Relaxed structures: Li2CaHfF8

In Li2CaHfF8, one F atom in 32 (next to 1 Hf and 1 Li) was replaced by O, Cl or Se. All runs used one cell of 48 atoms, in which the atoms and the lattice relaxed.

O substituting for F (next to 1 Hf and 1 Li) in Li2CaHfF8 (I-4), 1 in 32, spin-polarized, relaxed in HSE06:
48
Lattice="-5.1358 5.1176 0.0036 5.1327 5.1145 0.0037 -0.0016 5.1086 -10.5398" pbc="T T T"
Li -0.029 5.124 -10.515
Ca -2.578 7.677 -10.532
Li 0.012 10.222 -10.529
F 0.756 6.595 -9.606
F -0.754 8.748 -9.594
F 0.755 11.704 -9.587
F -0.74 13.86 -9.597
F -1.604 6.569 -8.648
F -3.519 8.76 -8.631
F 1.613 8.762 -8.633
F -1.607 11.69 -8.632
Hf 0.002 7.67 -7.905
Li -2.563 10.227 -7.895
Li 2.567 10.226 -7.896
Hf 0.002 12.78 -7.894
F 1.098 6.06 -7.174
F -1.093 9.274 -7.162
F 4.04 9.27 -7.172
F 1.101 11.176 -7.155
F -1.082 6.913 -6.216
F -4.054 8.417 -6.202
F 1.078 8.413 -6.201
F -1.081 12.03 -6.202
Ca -0.001 5.105 -5.274
Li -2.559 7.676 -5.282
Li 2.564 7.657 -5.267
Ca 0.003 10.225 -5.253
F -1.8 4.018 -4.341
F -3.299 6.207 -4.329
F 1.789 6.183 -4.327
F -1.831 9.151 -4.33
F -0.946 6.205 -3.381
F 4.139 6.209 -3.395
F 0.967 9.128 -3.369
F 0.946 4.002 -3.344
Li -0.093 2.552 -2.638
Hf -2.55 5.11 -2.641
Hf 2.551 5.114 -2.63
Li -0.004 7.669 -2.64
F -1.508 3.484 -1.878
O -3.702 6.722 -1.903
F 1.466 6.733 -1.894
F -1.48 8.622 -1.905
F -3.656 4.447 -0.927
F 1.506 4.39 -0.914
F -1.441 5.853 -0.941
F 3.651 5.874 -0.946
Ca -2.549 7.673 0.006

O substituting for F (next to 1 Hf and 1 Li) in Li2CaHfF8 (I-4), 1 in 32, spin-polarized, relaxed in PBEsol:
48
Lattice="-5.1286 5.1017 0.0041 5.1213 5.0944 0.0027 -0.0023 5.091 -10.4489" pbc="T T T"
Ca -2.575 7.649 -10.437
Li 0.017 10.182 -10.435
Li 5.084 10.207 -10.427
F 0.759 6.576 -9.534
F -0.766 8.719 -9.514
F 0.766 11.653 -9.501
F -0.744 13.801 -9.528
F -1.6 6.542 -8.585
F -3.513 8.73 -8.564
F 1.609 8.732 -8.571
F -1.607 11.643 -8.571
Hf 0.001 7.645 -7.838
Li -2.561 10.191 -7.824
Li 2.557 10.19 -7.828
Hf -0.003 12.732 -7.829
F 1.096 6.04 -7.107
F -1.095 9.243 -7.088
F 4.03 9.236 -7.112
F 1.099 11.136 -7.075
F -1.083 6.88 -6.161
F -4.052 8.4 -6.147
F 1.071 8.394 -6.144
F -1.085 11.98 -6.146
Ca -0.005 5.084 -5.231
Li 2.555 7.629 -5.221
Li -2.554 7.661 -5.245
Ca 0 10.193 -5.2
F -1.804 4.023 -4.327
F -3.316 6.223 -4.271
F 1.769 6.16 -4.293
F -1.825 9.125 -4.301
F -0.941 6.189 -3.37
F 4.121 6.193 -3.377
F 0.94 3.978 -3.322
F 0.966 9.098 -3.345
Li -0.084 2.528 -2.586
Hf -2.54 5.101 -2.616
Hf 2.54 5.094 -2.609
Li -0.006 7.642 -2.621
F -1.512 3.466 -1.854
O -3.697 6.659 -1.881
F 1.455 6.707 -1.864
F -1.476 8.595 -1.884
F -3.641 4.443 -0.897
F 1.502 4.356 -0.903
F -1.422 5.843 -0.933
F 3.634 5.861 -0.935
Ca -2.547 7.637 -0.007

O substituting for F (next to 1 Hf and 1 Li) in Li2CaHfF8 (I-4), 1 in 32, spin-polarized, relaxed in r2SCAN:
48
Lattice="-5.1115 5.0896 0.0044 5.1093 5.0874 0.0043 -0.0009 5.0796 -10.4875" pbc="T T T"
Li -0.03 5.1 -10.466
Ca -2.567 7.633 -10.478
Li 0.015 10.163 -10.474
F 0.757 6.554 -9.563
F -0.733 13.788 -9.552
F -0.754 8.707 -9.547
F 0.757 11.626 -9.536
F -1.6 6.526 -8.614
F -3.493 8.711 -8.59
F 1.613 8.717 -8.596
F -1.605 11.621 -8.595
Hf 0.004 7.627 -7.866
Li -2.549 10.169 -7.854
Li 2.557 10.17 -7.856
Hf 0.003 12.707 -7.853
F 1.095 6.017 -7.134
F -1.089 9.23 -7.118
F 4.019 9.225 -7.132
F 1.102 11.107 -7.108
F -1.085 6.871 -6.185
F -4.029 8.372 -6.167
F 1.082 8.366 -6.167
F -1.083 11.96 -6.168
Li -2.545 7.637 -5.258
Ca -0.002 5.074 -5.248
Li 2.553 7.613 -5.239
Ca 0.006 10.169 -5.224
F -1.794 3.992 -4.326
F -3.289 6.191 -4.304
F 1.773 6.157 -4.306
F -1.821 9.096 -4.312
F -0.933 6.175 -3.373
F 4.121 6.182 -3.389
F 0.957 9.078 -3.353
F 0.935 3.973 -3.332
Li -0.093 2.536 -2.623
Hf -2.536 5.086 -2.626
Hf 2.538 5.088 -2.618
Li -0.004 7.628 -2.628
F -1.499 3.46 -1.861
O -3.69 6.677 -1.889
F 1.456 6.705 -1.876
F -1.468 8.57 -1.891
F -3.64 4.426 -0.91
F 1.494 4.364 -0.906
F -1.42 5.827 -0.935
F 3.641 5.847 -0.942
Ca -2.534 7.631 0.005

Cl substituting for F (next to 1 Hf and 1 Li) in Li2CaHfF8 (I-4), 1 in 32, relaxed in HSE06:
48
Lattice="-5.175 5.1817 -0.0108 5.1578 5.1646 0.032 -0.0523 5.1514 -10.5788" pbc="T T T"
Ca 2.629 7.832 -10.471
Ca 2.542 12.864 -10.526
F -0.783 8.805 -9.618
F 0.685 11.847 -9.602
F -0.732 14.056 -9.565
F 0.785 6.662 -9.548
F -1.62 6.63 -8.654
F -3.53 8.813 -8.603
F 1.596 8.881 -8.624
F -1.655 11.868 -8.62
Hf -0.016 7.75 -7.925
Li -2.604 10.349 -7.928
Li 2.567 10.337 -7.863
Hf -0.018 12.925 -7.878
F 1.089 6.134 -7.154
F -1.106 9.377 -7.197
F 1.083 11.314 -7.17
F 4.031 9.34 -7.119
F -1.103 7.026 -6.229
F -4.136 8.501 -6.181
F 1.063 8.497 -6.22
F -1.107 12.138 -6.203
Ca -0.014 5.214 -5.304
Li -2.625 7.705 -5.282
Li 2.536 7.691 -5.317
Ca -0.049 10.282 -5.273
F -3.255 6.059 -4.472
F 1.776 6.264 -4.351
F -1.71 3.903 -4.277
F -1.919 9.216 -4.327
F 4.075 6.239 -3.457
F 0.867 4.187 -3.377
F -1.002 6.232 -3.368
F 0.971 9.172 -3.37
Li -0.448 2.819 -3.168
Hf -2.574 5.081 -2.655
Hf 2.525 5.156 -2.62
Li -0.037 7.729 -2.608
F -1.499 3.531 -1.855
F 1.462 6.789 -1.903
Cl -4.026 6.936 -1.906
F -1.49 8.756 -1.89
F -3.658 4.334 -0.948
F 1.509 4.472 -0.885
F -1.549 5.924 -0.937
F 3.615 5.899 -0.923
Li -5.122 5.25 -0.06
Li -0.018 5.173 0.01

Cl substituting for F (next to 1 Hf and 1 Li) in Li2CaHfF8 (I-4), 1 in 32, relaxed in PBEsol:
48
Lattice="-5.1562 5.1687 -0.0146 5.1364 5.1489 0.0301 -0.0558 5.1429 -10.4742" pbc="T T T"
Ca 2.611 7.815 -10.372
Ca 2.527 12.832 -10.425
F 0.791 6.648 -9.46
F -0.792 8.784 -9.534
F 0.683 11.82 -9.518
F -0.743 14.025 -9.483
F -1.614 6.61 -8.584
F 1.58 8.867 -8.557
F -1.653 11.84 -8.553
F -3.519 8.797 -8.534
Li -2.601 10.328 -7.857
Hf -0.021 7.735 -7.848
Li 2.55 10.314 -7.788
Hf -0.025 12.897 -7.805
F 1.083 6.124 -7.074
F -1.11 9.363 -7.123
F 1.072 11.289 -7.091
F 4.005 9.322 -7.043
F -1.103 6.996 -6.163
F 1.053 8.487 -6.151
F -4.129 8.49 -6.108
F -1.102 12.097 -6.135
Ca -0.017 5.203 -5.252
Li 2.522 7.675 -5.269
Li -2.621 7.685 -5.229
Ca -0.053 10.257 -5.224
F -3.247 6.038 -4.44
F 1.757 6.251 -4.308
F -1.9 9.19 -4.293
F -1.702 3.899 -4.245
F 4.069 6.221 -3.427
F 0.964 9.142 -3.356
F 0.86 4.172 -3.348
F -1.002 6.215 -3.347
Li -0.445 2.812 -3.148
Hf -2.57 5.068 -2.629
Hf 2.517 5.141 -2.595
Li -0.039 7.706 -2.587
F 1.456 6.774 -1.875
Cl -4.018 6.914 -1.894
F -1.484 8.73 -1.868
F -1.483 3.527 -1.823
F -3.647 4.31 -0.932
F 1.506 4.449 -0.866
F -1.552 5.921 -0.924
F 3.603 5.893 -0.908
Li -5.103 5.239 -0.064
Li -0.023 5.16 0.005

Se substituting for F (next to 1 Hf and 1 Li) in Li2CaHfF8 (I-4), 1 in 32, spin-polarized, relaxed in HSE06:
48
Lattice="-5.192 5.2011 -0.0315 5.1936 5.2027 0.0288 -0.0609 5.2044 -10.5945" pbc="T T T"
Ca -2.634 7.783 -10.592
Li -0.045 10.398 -10.584
Li -0.037 5.228 -10.524
Ca -2.504 13.083 -10.483
F -0.769 8.853 -9.644
F 0.715 11.948 -9.621
F -0.709 14.139 -9.583
F 0.808 6.691 -9.537
F -1.61 6.67 -8.69
F -3.545 8.877 -8.624
F 1.607 8.934 -8.639
F -1.62 11.937 -8.639
Li -2.601 10.417 -7.951
Hf -0.011 7.803 -7.944
Li 2.596 10.411 -7.887
Hf 0.012 13.004 -7.891
F 1.104 6.189 -7.156
F -1.098 9.44 -7.222
F 1.104 11.387 -7.195
F 4.074 9.412 -7.14
F -1.102 7.066 -6.264
F -4.152 8.543 -6.193
F 1.061 8.552 -6.233
F -1.079 12.214 -6.223
Ca -0.013 5.258 -5.324
Li -2.623 7.746 -5.314
Li 2.533 7.728 -5.346
Ca -0.029 10.344 -5.289
F -3.233 6.078 -4.545
F 1.745 6.316 -4.359
F -1.933 9.264 -4.352
F -1.713 3.941 -4.344
F 4.036 6.286 -3.517
F 0.863 4.238 -3.353
F -1.013 6.282 -3.406
F 1.007 9.228 -3.409
Li -0.61 2.856 -3.278
Hf -2.581 5.129 -2.688
Hf 2.537 5.204 -2.623
Li -0.017 7.78 -2.647
F -1.592 3.526 -1.892
F 1.487 6.85 -1.908
Se -4.133 7.073 -1.936
F -1.493 8.81 -1.924
F -1.491 5.919 -0.957
F -3.698 4.432 -0.949
F 3.69 5.963 -0.946
F 1.586 4.567 -0.844

Se substituting for F (next to 1 Hf and 1 Li) in Li2CaHfF8 (I-4), 1 in 32, spin-polarized, relaxed in PBEsol:
48
Lattice="-5.1718 5.1742 -0.0353 5.1796 5.182 0.0297 -0.0629 5.1836 -10.5086" pbc="T T T"
Ca -2.625 7.75 -10.509
Li -0.046 10.355 -10.499
Li -0.047 5.217 -10.439
Ca -2.492 13.022 -10.408
F -0.773 8.815 -9.574
F 0.825 6.661 -9.468
F 0.727 11.89 -9.548
F -0.704 14.075 -9.513
F -1.596 6.632 -8.641
F -3.525 8.831 -8.562
F 1.602 8.899 -8.575
F -1.61 11.88 -8.579
Hf -0.01 7.769 -7.883
Li -2.59 10.371 -7.894
Li 2.591 10.369 -7.827
Hf 0.015 12.946 -7.83
F -1.093 9.403 -7.159
F 1.102 6.161 -7.091
F 4.058 9.375 -7.077
F 1.106 11.335 -7.126
F -1.105 7.025 -6.218
F 1.053 8.518 -6.177
F -1.072 12.154 -6.168
F -4.141 8.514 -6.138
Ca -0.021 5.234 -5.283
Li -2.617 7.717 -5.273
Li 2.521 7.696 -5.298
Ca -0.023 10.302 -5.247
F -3.232 6.062 -4.511
F -1.713 3.934 -4.327
F 1.725 6.279 -4.318
F -1.908 9.222 -4.323
F 4.021 6.267 -3.496
F -1.003 6.253 -3.389
F 1.009 9.185 -3.393
Li -0.607 2.85 -3.266
F 0.865 4.193 -3.325
Hf -2.579 5.118 -2.667
Hf 2.534 5.175 -2.6
Li -0.009 7.741 -2.631
F -1.583 3.516 -1.87
F 1.489 6.818 -1.878
Se -4.132 7.037 -1.912
F -1.475 8.764 -1.902
F -3.686 4.413 -0.936
F -1.488 5.908 -0.945
F 3.688 5.945 -0.937
F 1.594 4.538 -0.824

Se substituting for F (next to 1 Hf and 1 Li) in Li2CaHfF8 (I-4), 1 in 32, spin-polarized, relaxed in r2SCAN:
48
Lattice="-5.1645 5.1723 -0.04 5.1698 5.1775 0.0315 -0.0705 5.1833 -10.5416" pbc="T T T"
Li -0.052 5.219 -10.473
Ca -2.632 7.749 -10.541
Li -0.051 10.351 -10.526
Ca -2.485 13.021 -10.444
F -0.768 8.81 -9.612
F 0.706 11.88 -9.575
F 0.821 6.65 -9.495
F -0.701 14.08 -9.537
F -1.602 6.626 -8.667
F -3.517 8.825 -8.579
F 1.6 8.901 -8.605
F -1.624 11.88 -8.602
Hf -0.012 7.766 -7.912
Li -2.592 10.369 -7.921
Hf 0.006 12.941 -7.85
Li 2.581 10.363 -7.848
F -1.094 9.407 -7.195
F 1.099 11.327 -7.151
F 1.094 6.151 -7.117
F 4.039 9.375 -7.093
F -1.114 7.038 -6.242
F -4.142 8.504 -6.151
F 1.058 8.51 -6.205
F -1.087 12.149 -6.19
Ca -0.027 5.242 -5.298
Li -2.623 7.704 -5.294
Li 2.515 7.698 -5.314
Ca -0.034 10.289 -5.268
F -3.218 6.04 -4.546
F -1.711 3.92 -4.34
F 1.721 6.3 -4.328
F -1.936 9.212 -4.34
F 4.013 6.261 -3.506
F -1.011 6.262 -3.398
F 0.995 9.173 -3.405
Li -0.598 2.846 -3.285
F 0.835 4.227 -3.326
Hf -2.573 5.101 -2.682
Hf 2.521 5.181 -2.605
Li -0.015 7.738 -2.64
F -1.586 3.495 -1.891
F 1.473 6.822 -1.881
Se -4.116 7.039 -1.935
F -1.473 8.763 -1.917
F -1.476 5.885 -0.951
F -3.689 4.403 -0.946
F 3.684 5.938 -0.939
F 1.588 4.544 -0.823
